Fe8Ga2AlZn (P-1)

This crystal was modelled from Fe4GaAl (C2/m) by replacing 50% of the Al by Zn in an ordered pattern.

Structure relaxed by r2SCAN in a DFT program. Relaxed separately: the hybrid HSE06 and PBEsol.

Computing times, on virtual CPUs of a shared AMD EPYC server
Method | k-points | One run
r2SCAN | 6×6×5 | 3.8 min on 2 CPUs
PBEsol | 6×6×5 | 96 s on 2 CPUs
r2SCAN+rVV10 | 6×6×5 | 2.4 min on 2 CPUs
HSEsol | 6×6×5 | 3.1 min on 12 CPUs
HSE06 | 6×6×5 | 4.2 min on 12 CPUs
PBEsol+DMFT (w2dynamics) | 8×8×6 | not given
One run is the wall time to compute the 12-atom cell from scratch, at fixed geometry with those k-points, plus any analysis of its bands, orbitals and charges, which differs between methods. DMFT's k-points and times are for primitive cells, which can have fewer atoms, and one run covers its bands and all the iterations of its loop.

r2SCAN tends to overstate a metal's moments. HSE06 tends to make a metal's bands too wide and its moments too large, so a GGA is often nearer to measurement. The density of states is a broadened average over interpolated bands, and can be 20% or more from the value at the Fermi level itself. The spins were started parallel, and another order may lie lower.

data_Fe8Ga2AlZn
_symmetry_space_group_name_H-M 'P-1'
_symmetry_Int_Tables_number 2
_cell_length_a 4.814
_cell_length_b 4.823
_cell_length_c 6.498
_cell_angle_alpha 98.46
_cell_angle_beta 98.03
_cell_angle_gamma 94.91
loop_
_atom_site_label
_atom_site_fract_x
_atom_site_fract_y
_atom_site_fract_z
Zn1 0.5 0.5 0
Al1 0 0 0.5
Fe1 0.6754 0.0086 0.159
Fe2 0.1732 0.5088 0.6581
Fe3 0.5728 0.2406 0.5901
Fe4 0.0756 0.7429 0.0938
Ga1 0.2528 0.2538 0.2457

At 0 K, r2SCAN finds no imaginary vibration at the zone centre. Its r2SCAN energy of mixing from Fe4GaAl and Fe4GaZn in the C2/m structure is −7 meV/atom.

Property | r2SCAN | HSE06 | PBEsol
Formation energy (eV/atom) | −0.129 | −0.105 | −0.130
Spin moment per atom (μB) | 1.62 | 1.76 | 1.45
Volume per atom (Å³) | 12.24 | 12.82 | 11.77
Bulk modulus (GPa) | n/a | n/a | 177
Density of states within 0.4 eV of E_F (states/eV per atom) | 0.33 | 0.33 | 0.55
Shear modulus (GPa) | n/a | n/a | 70

It has no band gap in r2SCAN, and the states at the Fermi level are mainly Fe d. It has none in HSEsol or HSE06 either. Dynamical mean-field theory (PBEsol+DMFT in w2dynamics; U = 6.6 eV and J = 0.82 eV on Fe d) describes the paramagnet at 600 K. Such results depend on U and J. The paramagnet is a bad metal, in which d electrons of Fe scatter too strongly to form quasiparticles, so it has no mass enhancement. It has unscreened d moments of up to 1.9 μB.